Relaxed structures from a DFT study of interstitial Pd in WS2 (P63/mmc)

They can include metastable forms and reference structures, such as a clean host or a free molecule. Learned potentials proposed many of the starting structures, and made any amorphous part.

A periodic cell (PdS36W18, charge +2), relaxed in r2SCAN+rVV10:
55
Lattice="9.5115 0 0 4.7557 8.2372 0 0 0 12.4942" pbc="T T T"
Pd 3.166 1.797 0.421
S 1.488 0.822 1.674
S 4.855 0.828 1.673
S 7.928 0.88 1.667
S 6.343 3.625 1.668
S 9.516 3.626 1.666
S 3.179 3.737 1.671
S 4.758 6.371 1.665
S 7.93 6.372 1.666
S 11.105 6.374 1.661
W 3.163 1.788 3.185
W 6.351 1.792 3.232
W 9.489 1.792 3.232
W 4.762 4.548 3.23
W 7.923 4.538 3.217
W 11.083 4.55 3.227
W 6.328 7.266 3.231
W 9.515 7.267 3.227
W 12.679 7.281 3.223
S 1.597 0.887 4.759
S 4.74 0.887 4.758
S 7.924 0.877 4.786
S 3.169 3.614 4.754
S 6.35 3.633 4.782
S 9.509 3.634 4.78
S 4.752 6.373 4.786
S 7.93 6.369 4.78
S 11.103 6.376 4.785
S 3.17 1.829 7.717
S 6.358 1.837 7.729
S 9.495 1.834 7.729
S 4.77 4.582 7.73
S 11.082 4.581 7.73
S 6.337 7.3 7.728
S 9.513 7.298 7.726
S 12.681 7.318 7.746
S 7.927 4.574 7.75
W 1.565 0.905 9.258
W 4.785 0.902 9.256
W 7.93 0.922 9.297
W 3.174 3.694 9.263
W 6.346 3.665 9.3
W 9.516 3.663 9.299
W 4.763 6.407 9.297
W 7.93 6.415 9.298
W 11.098 6.409 9.296
S 3.168 1.829 10.71
S 6.331 1.822 10.847
S 9.513 1.821 10.848
S 4.746 4.577 10.849
S 6.334 7.33 10.846
S 9.512 7.33 10.847
S 7.925 4.579 10.859
S 11.1 4.579 10.85
S 12.679 7.321 10.857

A periodic cell (PdS36W18), relaxed in r2SCAN+rVV10:
55
Lattice="9.5115 0 0 4.7557 8.2372 0 0 0 12.4942" pbc="T T T"
Pd 3.149 1.818 0.423
S 1.46 0.846 1.649
S 4.873 0.861 1.649
S 3.18 3.789 1.648
S 7.925 0.921 1.665
S 6.347 3.666 1.663
S 9.513 3.664 1.659
S 4.757 6.405 1.664
S 7.928 6.409 1.658
S 11.1 6.409 1.662
W 3.164 1.825 3.175
W 6.355 1.839 3.235
W 9.488 1.836 3.235
W 4.769 4.583 3.234
W 7.928 4.578 3.219
W 11.083 4.583 3.228
W 6.334 7.299 3.233
W 9.512 7.304 3.228
W 12.679 7.319 3.224
S 1.606 0.927 4.755
S 4.735 0.928 4.753
S 7.925 0.912 4.795
S 3.171 3.636 4.754
S 6.354 3.67 4.79
S 9.509 3.667 4.788
S 4.752 6.408 4.794
S 7.929 6.404 4.787
S 11.1 6.409 4.79
S 3.171 1.831 7.704
S 6.359 1.838 7.719
S 9.492 1.836 7.718
S 4.773 4.585 7.719
S 7.927 4.576 7.743
S 11.079 4.585 7.718
S 6.337 7.301 7.717
S 9.512 7.302 7.718
S 12.681 7.32 7.74
W 1.566 0.903 9.247
W 4.782 0.904 9.25
W 7.929 0.92 9.294
W 3.173 3.691 9.25
W 6.344 3.663 9.294
W 9.518 3.661 9.293
W 4.762 6.407 9.294
W 7.929 6.414 9.293
W 11.096 6.407 9.292
S 3.167 1.829 10.717
S 6.329 1.821 10.846
S 9.523 1.819 10.845
S 4.744 4.569 10.846
S 11.106 4.57 10.846
S 6.339 7.334 10.845
S 9.512 7.332 10.846
S 7.927 4.575 10.858
S 12.68 7.319 10.856

A periodic cell (PdS36W18, charge +1, atomic moments summing to 0.9 μB), relaxed in r2SCAN+rVV10:
55
Lattice="9.5115 0 0 4.7557 8.2372 0 0 0 12.4942" pbc="T T T"
Pd 3.164 1.794 0.421
S 1.48 0.819 1.667
S 4.861 0.827 1.666
S 7.927 0.882 1.667
S 6.344 3.627 1.667
S 9.514 3.627 1.664
S 3.178 3.743 1.665
S 4.757 6.37 1.665
S 7.929 6.373 1.663
S 11.102 6.374 1.662
W 3.164 1.788 3.183
W 6.353 1.796 3.234
W 9.489 1.795 3.234
W 4.764 4.548 3.233
W 7.925 4.539 3.219
W 11.083 4.549 3.229
W 6.331 7.264 3.232
W 9.514 7.267 3.229
W 12.679 7.282 3.224
S 1.6 0.888 4.759
S 4.739 0.888 4.759
S 7.925 0.875 4.791
S 3.17 3.609 4.757
S 6.352 3.633 4.787
S 9.508 3.632 4.785
S 4.752 6.373 4.791
S 7.929 6.368 4.784
S 11.102 6.375 4.789
S 3.17 1.83 7.713
S 6.358 1.838 7.725
S 9.494 1.836 7.725
S 4.771 4.584 7.726
S 7.927 4.575 7.748
S 11.081 4.583 7.726
S 6.337 7.3 7.724
S 9.512 7.3 7.723
S 12.681 7.319 7.745
W 1.564 0.904 9.255
W 4.785 0.902 9.255
W 7.929 0.921 9.298
W 3.173 3.694 9.259
W 6.345 3.664 9.3
W 9.517 3.662 9.299
W 4.762 6.407 9.298
W 7.93 6.415 9.298
W 11.097 6.408 9.296
S 3.168 1.828 10.712
S 6.33 1.822 10.849
S 9.517 1.821 10.85
S 6.336 7.332 10.848
S 9.512 7.331 10.849
S 4.745 4.574 10.85
S 7.926 4.577 10.861
S 11.103 4.575 10.851
S 12.679 7.32 10.859

A periodic cell (PdS76W38, charge +1, atomic moments summing to 0.9 μB), relaxed in r2SCAN+rVV10:
115
Lattice="-11.0967 -8.2372 0 -12.6819 5.4914 0 -6.341 0 -12.4942" pbc="T T T"
Pd -26.953 -0.926 -12.083
S -15.964 -7.402 -10.851
S -23.772 -4.606 -10.865
S -20.608 -4.592 -10.871
S -17.437 -4.591 -10.86
S -22.178 -1.847 -10.866
S -19.02 -1.845 -10.873
S -15.859 -1.831 -10.865
S -12.673 -1.831 -10.864
S -9.513 -1.845 -10.87
S -23.778 0.901 -10.858
S -20.61 0.898 -10.872
S -17.441 0.903 -10.873
S -14.268 0.901 -10.87
S -11.097 0.9 -10.871
S -7.943 0.9 -10.866
S -19.033 3.633 -10.866
S -15.855 3.646 -10.859
S -14.266 -4.463 -10.848
S -25.256 -1.909 -10.849
W -17.462 -6.417 -9.292
W -14.266 -6.421 -9.33
W -25.355 -3.7 -9.291
W -22.188 -3.68 -9.307
W -19.022 -3.674 -9.31
W -15.867 -3.654 -9.291
W -12.665 -3.654 -9.289
W -23.753 -0.927 -9.29
W -20.601 -0.931 -9.308
W -17.438 -0.923 -9.309
W -14.265 -0.923 -9.306
W -11.093 -0.923 -9.304
W -7.931 -0.931 -9.307
W -22.192 1.817 -9.307
W -19.028 1.812 -9.308
W -15.853 1.816 -9.309
W -12.679 1.811 -9.306
W -9.517 1.816 -9.307
W -17.449 4.538 -9.29
S -15.845 -7.332 -7.759
S -14.268 -4.602 -7.758
S -25.375 -1.841 -7.759
S -20.606 -4.592 -7.749
S -17.447 -4.586 -7.736
S -11.087 -4.586 -7.735
S -22.179 -1.852 -7.742
S -19.02 -1.846 -7.75
S -15.854 -1.83 -7.741
S -12.679 -1.829 -7.737
S -9.512 -1.845 -7.747
S -20.609 0.899 -7.749
S -17.44 0.903 -7.749
S -14.27 0.902 -7.747
S -11.097 0.902 -7.743
S -7.941 0.896 -7.738
S -19.037 3.637 -7.739
S -15.855 3.634 -7.734
S -12.672 3.635 -7.739
S -11.132 -6.377 -4.751
S -22.204 -3.674 -4.751
S -19.013 -3.674 -4.751
S -20.608 -0.894 -4.78
S -17.402 -0.886 -4.751
S -18.998 1.878 -4.751
S -17.435 -6.395 -4.707
S -14.277 -6.384 -4.705
S -15.845 -3.644 -4.711
S -12.692 -3.633 -4.71
S -9.536 -3.613 -4.75
S -14.257 -0.893 -4.706
S -11.103 -0.887 -4.706
S -7.926 -0.886 -4.71
S -4.751 -0.886 -4.707
S -12.685 1.841 -4.706
S -9.514 1.839 -4.71
S -15.842 1.856 -4.711
S -14.275 4.594 -4.713
W -12.688 -7.3 -3.158
W -20.61 -4.554 -3.174
W -17.439 -4.561 -3.158
W -11.097 -4.557 -3.173
W -7.927 -4.521 -3.232
W -22.224 -1.827 -3.233
W -18.995 -1.827 -3.232
W -15.849 -1.809 -3.157
W -9.516 -1.807 -3.156
W -6.339 -1.807 -3.157
W -17.44 0.935 -3.174
W -12.685 3.676 -3.159
W -14.268 -4.557 -3.144
W -12.681 -1.809 -3.141
W -14.269 0.933 -3.142
W -11.1 0.936 -3.141
W -7.927 0.937 -3.144
W -4.757 0.936 -3.139
W -15.854 3.682 -3.146
S -20.609 -0.895 -1.782
S -14.263 -6.387 -1.582
S -11.081 -6.395 -1.625
S -9.496 -3.652 -1.624
S -6.357 -3.652 -1.624
S -22.194 -3.621 -1.625
S -19.025 -3.621 -1.625
S -15.857 -3.638 -1.59
S -12.67 -3.648 -1.59
S -17.455 -0.902 -1.625
S -14.271 -0.898 -1.582
S -11.092 -0.895 -1.581
S -7.927 -0.898 -1.589
S -4.759 -0.898 -1.583
S -15.866 1.845 -1.591
S -12.685 1.856 -1.583
S -9.512 1.866 -1.59
S -6.343 1.857 -1.582
S -14.264 4.599 -1.591

A periodic cell (PdS76W38), relaxed in r2SCAN+rVV10:
115
Lattice="-11.0967 -8.2372 0 -12.6819 5.4914 0 -6.341 0 -12.4942" pbc="T T T"
Pd -26.954 -0.919 -12.079
S -15.973 -7.392 -10.869
S -23.776 -4.588 -10.868
S -20.61 -4.575 -10.874
S -17.438 -4.577 -10.865
S -14.266 -4.44 -10.87
S -25.246 -1.9 -10.869
S -22.183 -1.829 -10.869
S -19.021 -1.83 -10.876
S -15.858 -1.822 -10.869
S -12.674 -1.822 -10.868
S -9.51 -1.829 -10.873
S -23.778 0.916 -10.865
S -20.609 0.914 -10.876
S -17.439 0.917 -10.876
S -14.268 0.913 -10.873
S -11.097 0.915 -10.875
S -7.938 0.918 -10.868
S -19.027 3.652 -10.868
S -15.853 3.66 -10.864
W -17.462 -6.4 -9.292
W -14.268 -6.408 -9.34
W -25.36 -3.686 -9.292
W -22.193 -3.663 -9.31
W -19.025 -3.659 -9.312
W -15.87 -3.645 -9.293
W -12.664 -3.644 -9.293
W -23.756 -0.908 -9.293
W -20.603 -0.916 -9.312
W -17.44 -0.911 -9.312
W -14.267 -0.913 -9.31
W -11.094 -0.91 -9.309
W -7.929 -0.915 -9.309
W -22.19 1.832 -9.312
W -19.026 1.827 -9.311
W -15.854 1.827 -9.311
W -12.681 1.825 -9.31
W -9.518 1.831 -9.31
W -17.444 4.551 -9.292
S -15.839 -7.314 -7.764
S -20.609 -4.575 -7.753
S -14.267 -4.592 -7.765
S -25.378 -1.823 -7.765
S -19.021 -1.83 -7.753
S -9.511 -1.829 -7.752
S -20.608 0.914 -7.753
S -17.439 0.915 -7.752
S -14.268 0.914 -7.751
S -17.449 -4.569 -7.737
S -11.085 -4.569 -7.738
S -22.181 -1.835 -7.744
S -15.855 -1.818 -7.743
S -12.679 -1.817 -7.741
S -11.097 0.916 -7.748
S -7.94 0.912 -7.741
S -15.853 3.646 -7.736
S -19.034 3.652 -7.742
S -12.673 3.65 -7.742
S -20.607 -0.916 -4.783
S -17.433 -6.418 -4.696
S -14.278 -6.405 -4.695
S -11.134 -6.399 -4.747
S -22.204 -3.699 -4.746
S -19.012 -3.698 -4.746
S -15.844 -3.667 -4.702
S -12.694 -3.653 -4.701
S -9.536 -3.633 -4.746
S -17.4 -0.908 -4.745
S -14.256 -0.913 -4.695
S -11.103 -0.908 -4.695
S -7.926 -0.907 -4.701
S -4.748 -0.907 -4.696
S -15.838 1.835 -4.7
S -12.684 1.819 -4.695
S -9.513 1.815 -4.7
S -18.996 1.858 -4.746
S -14.275 4.571 -4.702
W -20.608 -4.575 -3.168
W -17.437 -4.581 -3.15
W -11.094 -4.578 -3.169
W -7.926 -4.546 -3.232
W -22.219 -1.846 -3.233
W -18.996 -1.846 -3.232
W -17.438 0.914 -3.167
W -12.685 -7.321 -3.15
W -14.266 -4.578 -3.135
W -15.848 -1.83 -3.149
W -12.68 -1.83 -3.131
W -9.514 -1.828 -3.149
W -6.337 -1.829 -3.149
W -14.267 0.913 -3.131
W -11.098 0.916 -3.131
W -7.925 0.916 -3.135
W -4.755 0.915 -3.129
W -15.853 3.661 -3.135
W -12.682 3.656 -3.15
S -20.608 -0.916 -1.775
S -14.259 -6.408 -1.572
S -11.072 -6.416 -1.62
S -15.857 -3.658 -1.582
S -12.666 -3.671 -1.582
S -9.492 -3.678 -1.619
S -6.36 -3.678 -1.619
S -22.189 -3.637 -1.62
S -19.027 -3.637 -1.619
S -17.461 -0.925 -1.619
S -14.272 -0.92 -1.572
S -11.09 -0.919 -1.572
S -7.926 -0.922 -1.581
S -4.759 -0.921 -1.573
S -15.867 1.822 -1.581
S -12.683 1.836 -1.572
S -9.51 1.847 -1.581
S -6.343 1.836 -1.573
S -14.261 4.578 -1.582

A periodic cell (PdS36W18, charge +2), relaxed in HSE06:
55
Lattice="9.5115 0 0 4.7557 8.2372 0 0 0 12.4942" pbc="T T T"
Pd 3.168 1.799 0.423
S 1.489 0.822 1.685
S 4.854 0.828 1.685
S 7.928 0.879 1.679
S 6.341 3.624 1.679
S 9.515 3.625 1.678
S 3.177 3.737 1.684
S 4.757 6.371 1.676
S 7.929 6.372 1.677
S 11.105 6.374 1.673
W 3.163 1.787 3.171
W 6.349 1.789 3.228
W 9.489 1.789 3.228
W 4.759 4.547 3.227
W 7.921 4.536 3.214
W 11.084 4.55 3.223
W 6.326 7.267 3.227
W 9.516 7.268 3.224
W 12.678 7.281 3.221
S 1.598 0.887 4.744
S 4.738 0.887 4.744
S 3.168 3.612 4.74
S 7.924 0.876 4.772
S 6.349 3.632 4.767
S 9.508 3.634 4.765
S 4.752 6.372 4.771
S 7.929 6.368 4.765
S 11.102 6.375 4.772
S 3.171 1.83 7.729
S 6.358 1.837 7.743
S 9.496 1.835 7.743
S 4.771 4.583 7.744
S 11.083 4.582 7.744
S 6.338 7.301 7.742
S 9.513 7.299 7.74
S 7.928 4.574 7.764
S 12.681 7.318 7.759
W 1.57 0.908 9.263
W 4.783 0.905 9.261
W 7.931 0.923 9.299
W 3.175 3.692 9.267
W 6.347 3.665 9.303
W 9.518 3.663 9.302
W 4.765 6.408 9.299
W 7.931 6.416 9.3
W 11.098 6.409 9.298
S 3.17 1.829 10.709
S 6.332 1.822 10.836
S 9.514 1.821 10.837
S 4.747 4.578 10.838
S 7.926 4.579 10.847
S 11.101 4.579 10.839
S 6.335 7.33 10.835
S 9.512 7.33 10.836
S 12.679 7.321 10.845

A periodic cell (PdS36W18, charge +1, net moment 1 μB), relaxed in HSE06:
55
Lattice="9.5115 0 0 4.7557 8.2372 0 0 0 12.4942" pbc="T T T"
Pd 3.165 1.795 0.42
S 1.481 0.82 1.682
S 4.858 0.827 1.681
S 7.926 0.881 1.68
S 6.342 3.626 1.68
S 9.514 3.626 1.678
S 3.177 3.741 1.681
S 4.756 6.37 1.678
S 7.928 6.373 1.677
S 11.102 6.373 1.675
W 3.163 1.788 3.174
W 6.351 1.793 3.233
W 9.489 1.792 3.233
W 4.761 4.547 3.232
W 7.923 4.537 3.218
W 11.083 4.549 3.228
W 6.329 7.265 3.231
W 9.514 7.268 3.228
W 12.678 7.282 3.225
S 1.6 0.888 4.747
S 4.738 0.887 4.747
S 3.169 3.607 4.745
S 7.924 0.875 4.778
S 6.351 3.631 4.774
S 9.508 3.631 4.772
S 4.752 6.372 4.778
S 7.929 6.367 4.771
S 11.101 6.373 4.777
S 3.171 1.831 7.724
S 6.359 1.839 7.737
S 9.494 1.837 7.737
S 4.772 4.585 7.739
S 11.081 4.585 7.738
S 6.337 7.301 7.736
S 9.513 7.301 7.735
S 7.928 4.576 7.76
S 12.681 7.32 7.757
W 1.568 0.906 9.257
W 4.784 0.905 9.256
W 7.931 0.923 9.298
W 3.175 3.692 9.26
W 6.345 3.665 9.3
W 9.519 3.663 9.299
W 4.764 6.408 9.298
W 7.93 6.415 9.298
W 11.097 6.408 9.296
S 3.169 1.829 10.708
S 6.331 1.822 10.836
S 9.518 1.821 10.837
S 4.746 4.574 10.838
S 7.927 4.578 10.847
S 11.104 4.575 10.838
S 6.337 7.332 10.836
S 9.513 7.331 10.836
S 12.68 7.32 10.845

A periodic cell (PdS36W18), relaxed in HSE06:
55
Lattice="9.5115 0 0 4.7557 8.2372 0 0 0 12.4942" pbc="T T T"
Pd 3.153 1.818 0.425
S 1.462 0.847 1.664
S 4.871 0.86 1.665
S 7.925 0.92 1.681
S 6.346 3.665 1.68
S 9.512 3.663 1.677
S 3.179 3.787 1.664
S 4.757 6.405 1.68
S 7.927 6.409 1.675
S 11.099 6.408 1.679
W 3.163 1.824 3.168
W 6.352 1.837 3.237
W 9.488 1.834 3.237
W 4.766 4.582 3.237
W 7.926 4.577 3.222
W 11.083 4.582 3.231
W 6.332 7.3 3.235
W 9.511 7.305 3.231
W 12.677 7.319 3.228
S 1.607 0.928 4.743
S 4.733 0.929 4.742
S 3.171 3.634 4.743
S 7.925 0.912 4.784
S 6.354 3.669 4.779
S 9.508 3.667 4.777
S 4.752 6.408 4.783
S 7.928 6.403 4.776
S 11.099 6.408 4.779
S 3.171 1.831 7.713
S 6.359 1.839 7.73
S 9.493 1.836 7.729
S 4.773 4.586 7.73
S 11.08 4.585 7.729
S 6.337 7.302 7.728
S 9.513 7.303 7.729
S 7.928 4.576 7.754
S 12.681 7.32 7.751
W 1.571 0.907 9.246
W 4.78 0.907 9.248
W 3.175 3.688 9.249
W 7.931 0.922 9.291
W 6.345 3.663 9.291
W 9.52 3.661 9.291
W 4.764 6.408 9.291
W 7.93 6.415 9.29
W 11.096 6.407 9.289
S 3.168 1.829 10.714
S 6.329 1.821 10.83
S 9.524 1.819 10.829
S 4.744 4.569 10.829
S 7.927 4.576 10.84
S 11.108 4.57 10.829
S 6.339 7.335 10.829
S 9.513 7.333 10.829
S 12.68 7.319 10.838

A periodic cell (PdS36W18, charge +2), relaxed in DD-RSH-CAM:
55
Lattice="9.5115 0 0 4.7557 8.2372 0 0 0 12.4942" pbc="T T T"
Pd 3.168 1.799 0.417
S 1.488 0.822 1.684
S 4.856 0.827 1.683
S 7.928 0.879 1.676
S 6.342 3.625 1.676
S 9.516 3.625 1.675
S 3.178 3.739 1.682
S 4.758 6.371 1.673
S 7.929 6.372 1.675
S 11.105 6.374 1.67
W 3.163 1.787 3.17
W 6.349 1.79 3.228
W 9.489 1.79 3.228
W 4.759 4.547 3.227
W 7.921 4.537 3.214
W 11.084 4.55 3.223
W 6.327 7.267 3.227
W 9.516 7.268 3.224
W 12.678 7.28 3.221
S 1.599 0.888 4.745
S 4.737 0.888 4.745
S 3.169 3.612 4.741
S 7.924 0.876 4.773
S 6.35 3.633 4.769
S 9.509 3.634 4.767
S 4.752 6.373 4.773
S 7.929 6.369 4.768
S 11.102 6.376 4.773
S 3.171 1.829 7.726
S 6.358 1.837 7.742
S 9.495 1.835 7.742
S 4.771 4.582 7.743
S 11.082 4.582 7.742
S 6.337 7.3 7.741
S 9.513 7.298 7.739
S 7.927 4.574 7.763
S 12.681 7.318 7.758
W 1.569 0.908 9.262
W 4.784 0.904 9.26
W 7.931 0.923 9.3
W 3.175 3.692 9.267
W 6.347 3.665 9.304
W 9.518 3.663 9.303
W 4.764 6.408 9.3
W 7.931 6.416 9.301
W 11.098 6.409 9.299
S 3.169 1.829 10.705
S 6.332 1.822 10.839
S 9.513 1.821 10.84
S 4.746 4.578 10.841
S 11.1 4.579 10.842
S 6.334 7.33 10.838
S 9.512 7.33 10.839
S 12.678 7.321 10.848
S 7.925 4.579 10.851

A periodic cell (PdS36W18, charge +1, net moment 1 μB), relaxed in DD-RSH-CAM:
55
Lattice="9.5115 0 0 4.7557 8.2372 0 0 0 12.4942" pbc="T T T"
Pd 3.166 1.795 0.414
S 1.481 0.82 1.681
S 4.86 0.827 1.68
S 7.926 0.881 1.677
S 6.343 3.627 1.677
S 9.514 3.627 1.675
S 3.177 3.743 1.68
S 4.757 6.371 1.675
S 7.928 6.373 1.674
S 11.102 6.374 1.672
W 3.164 1.788 3.174
W 6.351 1.794 3.232
W 9.488 1.792 3.232
W 4.762 4.548 3.231
W 7.923 4.538 3.217
W 11.083 4.549 3.228
W 6.329 7.265 3.231
W 9.514 7.267 3.228
W 12.678 7.282 3.224
S 1.601 0.888 4.748
S 4.738 0.888 4.748
S 3.17 3.607 4.746
S 7.925 0.875 4.78
S 6.351 3.632 4.775
S 9.508 3.632 4.774
S 4.752 6.372 4.78
S 7.929 6.367 4.773
S 11.102 6.374 4.779
S 3.171 1.831 7.721
S 6.36 1.839 7.736
S 9.493 1.836 7.736
S 4.772 4.585 7.737
S 11.08 4.584 7.736
S 6.337 7.3 7.735
S 9.513 7.3 7.734
S 7.927 4.575 7.76
S 12.681 7.319 7.756
W 1.567 0.906 9.256
W 4.785 0.904 9.256
W 7.931 0.922 9.299
W 3.174 3.693 9.26
W 6.345 3.665 9.301
W 9.518 3.663 9.3
W 4.764 6.408 9.299
W 7.93 6.415 9.299
W 11.097 6.408 9.297
S 3.169 1.829 10.703
S 6.331 1.821 10.839
S 9.518 1.82 10.84
S 4.745 4.574 10.841
S 11.104 4.575 10.841
S 6.336 7.332 10.839
S 9.513 7.331 10.839
S 12.679 7.32 10.849
S 7.926 4.577 10.851

A periodic cell (PdS36W18), relaxed in DD-RSH-CAM:
55
Lattice="9.5115 0 0 4.7557 8.2372 0 0 0 12.4942" pbc="T T T"
Pd 3.153 1.818 0.42
S 1.462 0.847 1.663
S 4.873 0.861 1.664
S 7.925 0.921 1.678
S 6.346 3.666 1.677
S 9.512 3.664 1.674
S 3.179 3.788 1.663
S 4.757 6.405 1.677
S 7.928 6.409 1.673
S 11.1 6.409 1.675
W 3.163 1.824 3.167
W 6.353 1.836 3.237
W 9.488 1.833 3.237
W 4.766 4.582 3.236
W 7.927 4.577 3.222
W 11.084 4.582 3.23
W 6.332 7.3 3.235
W 9.512 7.305 3.23
W 12.677 7.319 3.227
S 1.607 0.929 4.745
S 4.733 0.929 4.744
S 3.171 3.634 4.744
S 7.925 0.912 4.786
S 6.354 3.67 4.781
S 9.508 3.667 4.778
S 4.752 6.408 4.785
S 7.929 6.404 4.777
S 11.1 6.408 4.781
S 3.171 1.831 7.709
S 6.359 1.839 7.728
S 9.492 1.836 7.728
S 4.773 4.586 7.728
S 11.079 4.585 7.727
S 6.337 7.301 7.727
S 9.512 7.302 7.727
S 12.68 7.32 7.75
S 7.927 4.576 7.753
W 1.57 0.906 9.245
W 4.78 0.906 9.247
W 3.175 3.688 9.248
W 7.931 0.921 9.293
W 6.345 3.663 9.292
W 9.52 3.661 9.292
W 4.764 6.408 9.292
W 7.93 6.415 9.291
W 11.096 6.407 9.29
S 3.168 1.829 10.71
S 6.328 1.821 10.833
S 9.524 1.818 10.832
S 4.743 4.569 10.832
S 7.927 4.576 10.844
S 11.108 4.57 10.832
S 6.338 7.335 10.832
S 9.512 7.333 10.832
S 12.68 7.319 10.842
